Relaxed structures: CuAu

Films of CuAu with (010) faces were cut to different thicknesses. Each has the bulk's composition, and bare surfaces. Indices refer to the conventional cell of the ordered crystal (C2/m). On the cubic axes of the simpler crystal in which Au and Cu aren't told apart, (010) is of the type {110}. The in-plane lattice was held at the bulk's, and all atoms relaxed.

CuAu (C2/m), relaxed in PBE (GPAW):
{"group": "C2/m", "cell": {"a": 4.932, "b": 8.247, "c": 4.914, "beta": 112.74}, "sites": [["Au", "2d", 0, 0.5, 0.5], ["Au", "4g", 0, 0.3264, 0], ["Cu", "2a", 0, 0, 0], ["Cu", "4h", 0, 0.1606, 0.5]]}

The (010) surface of CuAu (C2/m), 5.5 Å film, relaxed in PBE (GPAW):
8
Lattice="4.9139 -0.0073 0 -1.8992 4.5521 0 0 0 17.1101" pbc="T T F"
Au 2.457 -0.004 6.563
Cu -0.95 2.276 6.727
Au 0 0 7.736
Cu 1.507 2.272 7.781
Cu 2.457 -0.004 9.329
Au -0.95 2.276 9.374
Cu 0 0 10.383
Au 1.507 2.272 10.547

The (010) surface of CuAu (C2/m), 9.6 Å film, relaxed in PBE (GPAW):
14
Lattice="4.9139 -0.0073 0 -1.8992 4.5521 0 0 0 21.2202" pbc="T T F"
Au 2.457 -0.004 6.548
Cu -0.95 2.276 6.624
Au 0 0 7.783
Cu 1.507 2.272 7.8
Au -0.95 2.276 9.202
Cu 2.457 -0.004 9.294
Cu 0 0 10.61
Au 1.507 2.272 10.61
Cu 2.457 -0.004 11.926
Au -0.95 2.276 12.018
Au 0 0 13.437
Cu 1.507 2.272 13.42
Cu -0.95 2.276 14.596
Au 2.457 -0.004 14.673

The (010) surface of CuAu (C2/m), 13.7 Å film, relaxed in PBE (GPAW):
20
Lattice="4.9139 -0.0073 0 -1.8992 4.5521 0 0 0 25.3302" pbc="T T F"
Au 2.457 -0.004 6.547
Cu -0.95 2.276 6.645
Au 0 0 7.776
Cu 1.507 2.272 7.807
Au -0.95 2.276 9.224
Cu 2.457 -0.004 9.283
Cu 0 0 10.559
Au 1.507 2.272 10.614
Cu 2.457 -0.004 11.917
Au -0.95 2.276 12.064
Au 0 0 13.266
Cu 1.507 2.272 13.413
Au 2.457 -0.004 14.716
Cu -0.95 2.276 14.772
Cu 1.507 2.272 16.047
Au 0 0 16.106
Cu 2.457 -0.004 17.523
Au -0.95 2.276 17.554
Cu 0 0 18.685
Au 1.507 2.272 18.783
